Computed properties of Sr2Mg2SiGa (P21/m)

Sr2Mg2SiGa was modelled from Sr2Mg2SiGe (P4mm) by rearranging the Si and Ge atoms into a pattern of space group P21/m, then replacing Ge by Ga.

Structure relaxed by r2SCAN in our DFT code. Also run on that structure: the hybrid HSE06 (our DFT code). Relaxed separately: PBEsol (our DFT code) and the machine-learned potential PET-OMAD-S.

Computing times, on virtual CPUs of a shared AMD EPYC server
Method | k-points | One run
r2SCAN (our DFT code) | 4×7×4 | 1.9 min on 1 CPU
r2SCAN (VASP) | 4×7×4 | not given
PBEsol (our DFT code) | 4×7×4 | 76 s on 1 CPU
OFR2 (VASP) | 4×7×4 | not given
HSE06 (our DFT code) | 4×7×4 | 2.5 min on 6 CPUs
HISS (our DFT code) | 4×7×4 | 2.5 min on 6 CPUs
PET-OMAD-S | n/a | under 1 s on 1 CPU
One run is the wall time to compute the 12-atom cell from scratch, at fixed geometry with those k-points, plus any analysis of its bands, orbitals and charges, which differs between methods.

HSE06 tends to make a metal's bands too wide and its moments too large, so a GGA is often nearer to measurement. The density of states is a broadened average over interpolated bands, and can be 20% or more from the value at the Fermi level itself.

The crystal is monoclinic (P21/m). Its primitive cell in extended XYZ format, in Å:
12
Lattice="0 -4.6272 7.78 -4.4994 0 0 0 -4.5714 -7.7469" pbc="T T T"
Mg -2.25 -4.591 -2.617
Mg -2.25 -4.637 5.18
Mg 0 -2.289 -2.615
Mg 0 -6.87 -2.632
Si -2.25 -2.302 -0.952
Si 0 -4.578 -4.28
Ga -2.25 -6.893 -0.874
Ga 0 -4.614 3.422
Sr 0 -0.046 0.003
Sr 0 -4.53 0.024
Sr -2.25 -6.977 2.524
Sr -2.25 -2.263 2.512

Property | Method and value
Formation energy (eV/atom) | r2SCAN gives −0.420, PBEsol gives −0.376, PET-OMAD-S gives −0.371
Volume per atom (Å³) | r2SCAN gives 26.78, PBEsol gives 26.08, PET-OMAD-S gives 26.04
Bulk modulus (GPa) | PET-OMAD-S gives 35
Density of states within 0.4 eV of E_F (states/eV per atom) | r2SCAN gives 0.38, HSE06 gives 0.32, PBEsol gives 0.42

It has no band gap in r2SCAN. It has none in HSE06 or HISS either.

At 0 K, PET-OMAD-S finds no imaginary vibration in a supercell of 24 atoms.